Relaxed structures: NaSbO3

Films of NaSbO3 with (11-20) faces were cut to different thicknesses. Each has the bulk's composition, and bare surfaces. The in-plane lattice was held at the bulk's, and all atoms relaxed.

NaSbO3 (R-3), relaxed in PBEsol (Quantum ESPRESSO):
{"group": "R-3", "cell": {"a": 5.346, "c": 16.067}, "sites": [["Na", "6c", 0, 0, 0.3614], ["O", "18f", 0.0104, 0.6213, 0.4293], ["Sb", "6c", 0, 0, 0.1609]]}

The (11-20) surface of NaSbO3 (R-3), 8.0 Å film, relaxed in r2SCAN (VASP):
30
Lattice="8.0942 0.0243 0 -1.1441 6.0006 0 0 0 20.4665" pbc="T T F"
O 5.762 2.5 6.42
O 0.001 5.445 6.459
Na 0.45 1.809 7.057
O 3.056 1.351 7.222
Na 6.176 4.589 7.209
Sb 1.446 5.456 7.622
Sb 4.978 1.37 7.653
O 3.471 5.381 7.715
O 1.249 3.613 8.404
O 6.785 0.977 8.526
O 0.782 5.927 9.402
O 4.622 2.068 9.464
O 6.697 3.808 9.63
Na 4.326 4.368 9.827
Sb 0.475 4.13 10.195
Sb 6.475 1.895 10.272
Na 2.624 1.657 10.64
O 0.253 2.217 10.836
O 2.328 3.956 11.003
O 6.168 0.098 11.065
O 0.165 5.048 11.941
O 5.701 2.412 12.062
O 3.479 0.644 12.752
Sb 5.504 0.569 12.844
Sb 1.972 4.655 12.813
O 3.894 4.674 13.244
Na 0.774 1.436 13.257
Na 6.5 4.216 13.409
O 6.949 0.58 14.008
O 1.188 3.525 14.046

The (11-20) surface of NaSbO3 (R-3), 8.0 Å film, relaxed in PBEsol (Quantum ESPRESSO):
30
Lattice="8.1729 -0.0031 0 -1.1758 6.0688 0 0 0 20.4665" pbc="T T F"
O 5.812 2.475 6.391
O -0.011 5.54 6.436
Na 0.438 1.814 7.061
O 3.082 1.375 7.233
Na 6.275 4.557 7.185
Sb 5.021 1.366 7.649
Sb 1.434 5.531 7.612
O 3.47 5.436 7.695
O 1.231 3.663 8.373
O 6.84 0.965 8.523
O 0.763 5.989 9.406
O 4.666 2.088 9.469
O 6.748 3.826 9.637
Na 4.331 4.416 9.818
Sb 0.466 4.169 10.188
Sb 6.531 1.897 10.278
Na 2.667 1.649 10.648
O 0.25 2.239 10.83
O 2.331 3.977 10.997
O 6.234 0.077 11.061
O 0.157 5.101 11.944
O 5.767 2.403 12.094
O 3.527 0.629 12.772
Sb 1.976 4.699 12.817
Sb 5.563 0.535 12.854
O 3.916 4.691 13.234
Na 0.722 1.509 13.282
Na 6.56 4.252 13.406
O 7.008 0.526 14.031
O 1.186 3.591 14.075

The (11-20) surface of NaSbO3 (R-3), 10.7 Å film, relaxed in PBEsol (Quantum ESPRESSO):
40
Lattice="8.1729 -0.0031 0 -1.1758 6.0688 0 0 0 23.1341" pbc="T T F"
O 5.907 2.344 6.372
O 0.327 4.651 6.383
Na 0.156 2.295 6.963
O 3.156 1.046 7.066
Na 6.263 4.539 7.261
Sb 5.073 1.219 7.596
Sb 1.614 5.215 7.607
O 3.644 5.27 7.758
O 6.87 0.867 8.561
O 1.549 3.447 8.634
O 4.674 2.085 9.319
O 0.754 5.844 9.27
O 6.85 3.779 9.496
Na 4.397 4.432 10.066
Na 2.554 1.747 10.188
Sb 6.506 1.911 10.235
Sb 0.518 4.107 10.242
O 0.212 2.192 10.862
O 2.323 4.09 11.195
O 6.093 0.271 11.298
O 5.579 2.758 11.836
O 0 5.012 11.939
O 3.286 0.841 12.272
Sb 5.165 1.119 12.899
Na 0.945 1.286 12.946
Sb 1.805 4.995 12.892
Na 6.099 4.666 13.069
O 3.646 5.32 13.638
O 6.997 0.944 13.815
O 1.569 3.257 13.864
O 0.774 5.655 14.5
O 4.802 2.163 14.573
O 6.852 3.828 15.376
Sb 6.599 1.811 15.538
Sb 0.708 3.887 15.527
Na 4.232 4.56 15.873
O 0.342 1.987 16.068
Na 3.343 0.738 16.171
O 5.764 0.686 16.762
O 1.996 4.45 16.751
